Crystal record: Zr3GeO8 (R-3m)

This crystal was modelled from Zr3TiO8 (R-3m; itself made from ZrO2 by substitution) by replacing Ti by Ge.

Method
The geometry is from PBEsol (VASP, 520 eV cutoff) under symmetry constraints. Values from the machine-learned potential SevenNet-0 follow a separate relaxation.

Computing times, on virtual CPUs of a shared server
Method | k-points | One run
PBEsol (VASP) | 9×9×9 | 4.4 min on 2 CPUs
SevenNet-0 | n/a | under 1 s on 1 CPU
One run is the wall time to compute the 12-atom cell from scratch, at fixed geometry with those k-points, plus any analysis of its bands, orbitals and charges, which differs between methods.

A machine-learned potential finds that this structure, once disturbed, distorts and gains at least 136 meV per atom.

Properties
Band gap (eV): PBEsol gives 2.23
Formation energy (eV/atom): PBEsol gives −2.903, SevenNet-0 gives −2.728
Volume per atom (Å³): PBEsol gives 10.43, SevenNet-0 gives 10.93
Bulk modulus (GPa): SevenNet-0 gives 210
Harmonic-mean hole mass (m_e): PBEsol gives 1.06

In PBEsol the gap is indirect; the valence edge is mainly O p; the conduction edge is mainly Zr d, Ge s and O p. The force field rigid-ion Morse disagrees on the bulk modulus, giving 293 GPa.

Stability
At 0 K, SevenNet-0 finds it unstable, with imaginary vibration at the zone centre (down to 172i cm⁻¹).

Structure
data_Zr3GeO8
_symmetry_space_group_name_H-M 'R-3m'
_symmetry_Int_Tables_number 166
_cell_length_a 3.548
_cell_length_b 3.548
_cell_length_c 34.444
_cell_angle_alpha 90
_cell_angle_beta 90
_cell_angle_gamma 120
loop_
_atom_site_label
_atom_site_fract_x
_atom_site_fract_y
_atom_site_fract_z
O1 0 0 0.3116
O2 0 0 0.0648
O3 0 0 0.4425
O4 0 0 0.184
Ge1 0 0 0.5
Zr1 0 0 0
Zr2 0 0 0.2467

Zr has 8 O at 2.16 to 2.23 Å; Ge has 8 O at 1.98 to 2.13 Å.